Crystal record: ScCuIn (P-62m)

The starting structure is a calculated one from the Open Quantum Materials Database.

Method
r2SCAN: meta-GGA DFT (our DFT code), gave the structure
HSE06: hybrid DFT (our DFT code), at the r2SCAN geometry
PBEsol: plane-wave DFT (our DFT code), relaxed for itself

Computing times, on virtual CPUs of a shared AMD EPYC server
Method | k-points | One run
r2SCAN (our DFT code) | 5×5×9 | 46 s on 1 CPU
r2SCAN (VASP) | 5×5×9 | not given
PBEsol (our DFT code) | 5×5×9 | 33 s on 1 CPU
r2SCAN+SOC (our DFT code) | 5×5×9 | 81 s on 2 CPUs
HSE06 (our DFT code) | 5×5×9 | 2.3 min on 6 CPUs
HISS (our DFT code) | 5×5×9 | 72 s on 6 CPUs
One run is the wall time to compute the 9-atom cell from scratch, at fixed geometry with those k-points, plus any analysis of its bands, orbitals and charges, which differs between methods.

HSE06 tends to make a metal's bands too wide and its moments too large, so a GGA is often nearer to measurement. The density of states is a broadened average over interpolated bands, and can be 20% or more from the value at the Fermi level itself.

Structure
The crystal is hexagonal (P-62m). Its primitive cell in JSON:
{"lattice_angstrom": [[3.6821, -6.3777, 0.0], [3.6821, 6.3777, 0.0], [0.0, 0.0, 3.5262]], "species": ["Sc", "Sc", "Sc", "Cu", "Cu", "Cu", "In", "In", "In"], "fractional": [[0.3999, 0.0, 0.0], [0.6001, 0.6001, 0.0], [0.0, 0.3999, 0.0], [0.0, 0.0, 0.0], [0.3333, 0.6667, 0.5], [0.6667, 0.3333, 0.5], [0.7311, 0.0, 0.5], [0.2689, 0.2689, 0.5], [0.0, 0.7311, 0.5]]}

Properties
Property | r2SCAN | HSE06 | PBEsol
Formation energy (eV/atom) | −0.447 | n/a | −0.414
Volume per atom (Å³) | 18.40 | n/a | 17.95
Bulk modulus (GPa) | n/a | n/a | 96
Density of states at E_F (states/eV per atom) | 0.36 | 0.28 | 0.41
Highest phonon at Γ (cm⁻¹) | n/a | n/a | 221

It has no band gap in r2SCAN. It has none in HSE06 or HISS either.

Stability
At 0 K, PBEsol finds no imaginary vibration at the zone centre, though the machine-learned potential MACE-MPA-0 finds it unstable, with imaginary vibration in a supercell of 18 atoms (down to 39i cm⁻¹).